Relaxed structures: Ti3MoSi4

In Ti3MoSi4, every Ti atom was replaced by Zr, Hf or Ta. Each began in the structure of Ti3MoSi4, and the atoms and the lattice relaxed within its symmetry.

Zr3MoSi4 (Pm), held on the lattice of Ti3MoSi4, relaxed in PBE (VASP):
{"group": "Pm", "cell": {"a": 4.975, "b": 3.669, "c": 6.434, "beta": 90.61}, "sites": [["Mo", "1a", 0.6239, 0, 0.3247], ["Si", "1a", 0.1389, 0, 0.4524], ["Si", "1a", 0.3687, 0, 0.963], ["Si", "1b", 0.6376, 0.5, 0.0546], ["Si", "1b", 0.8567, 0.5, 0.5315], ["Zr", "1a", 0.8743, 0, 0.8245], ["Zr", "1b", 0.1287, 0.5, 0.1746], ["Zr", "1b", 0.3711, 0.5, 0.6747]]}
